Relaxed structures: Si3Te4

In Si3Te4, every Si atom was replaced by Ti, Mn, Zr or Pt. Each began in the structure of Si3Te4, and the atoms and the lattice relaxed within its symmetry.

Si3Te4 (R-3m), relaxed in rVV10 (our DFT code):
{"group": "R-3m", "cell": {"a": 3.99, "c": 41.208}, "sites": [["Si", "3a", 0, 0, 0], ["Si", "6c", 0, 0, 0.2435], ["Te", "6c", 0, 0, 0.1264], ["Te", "6c", 0, 0, 0.3745]]}

Ti3Te4 (R-3m), spin-polarized, unstable to distortion according to a learned potential, relaxed in rVV10 (our DFT code):
{"group": "R-3m", "cell": {"a": 3.92, "c": 41.724}, "sites": [["Te", "6c", 0, 0, 0.1262], ["Te", "6c", 0, 0, 0.3758], ["Ti", "3a", 0, 0, 0], ["Ti", "6c", 0, 0, 0.2457]]}

Mn3Te4 (R-3m), spin-polarized, relaxed in rVV10 (our DFT code):
{"group": "R-3m", "cell": {"a": 4.003, "c": 39.386}, "sites": [["Mn", "3a", 0, 0, 0], ["Mn", "6c", 0, 0, 0.2446], ["Te", "6c", 0, 0, 0.1258], ["Te", "6c", 0, 0, 0.3758]]}

Mn3Te4 (R-3m), spin-polarized, relaxed in r2SCAN+rVV10 (our DFT code):
{"group": "R-3m", "cell": {"a": 4.005, "c": 39.051}, "sites": [["Mn", "3a", 0, 0, 0], ["Mn", "6c", 0, 0, 0.244], ["Te", "6c", 0, 0, 0.1264], ["Te", "6c", 0, 0, 0.376]]}

Zr3Te4 (R-3m), unstable to distortion according to a learned potential, relaxed in rVV10 (our DFT code):
{"group": "R-3m", "cell": {"a": 4.084, "c": 41.965}, "sites": [["Te", "6c", 0, 0, 0.1273], ["Te", "6c", 0, 0, 0.3757], ["Zr", "3a", 0, 0, 0], ["Zr", "6c", 0, 0, 0.2477]]}

Zr3Te4 (R-3m), unstable to distortion according to a learned potential, relaxed in vdW-DF3-opt1 (Quantum ESPRESSO):
{"group": "R-3m", "cell": {"a": 4.007, "c": 41.346}, "sites": [["Te", "6c", 0, 0, 0.1274], ["Te", "6c", 0, 0, 0.3755], ["Zr", "3a", 0, 0, 0], ["Zr", "6c", 0, 0, 0.2482]]}

Zr3Te4 (R-3m), unstable to distortion according to a learned potential, relaxed in r2SCAN+rVV10 (our DFT code):
{"group": "R-3m", "cell": {"a": 4.043, "c": 41.482}, "sites": [["Te", "6c", 0, 0, 0.1262], ["Te", "6c", 0, 0, 0.3752], ["Zr", "3a", 0, 0, 0], ["Zr", "6c", 0, 0, 0.2488]]}

Pt3Te4 (R-3m), unstable to distortion according to a learned potential, relaxed in rVV10 (our DFT code):
{"group": "R-3m", "cell": {"a": 4.016, "c": 37.417}, "sites": [["Pt", "3a", 0, 0, 0], ["Pt", "6c", 0, 0, 0.2451], ["Te", "6c", 0, 0, 0.1263], ["Te", "6c", 0, 0, 0.378]]}

Pt3Te4 (R-3m), unstable to distortion according to a learned potential, relaxed in r2SCAN+rVV10 (our DFT code):
{"group": "R-3m", "cell": {"a": 3.93, "c": 36.813}, "sites": [["Pt", "3a", 0, 0, 0], ["Pt", "6c", 0, 0, 0.2462], ["Te", "6c", 0, 0, 0.1251], ["Te", "6c", 0, 0, 0.3775]]}
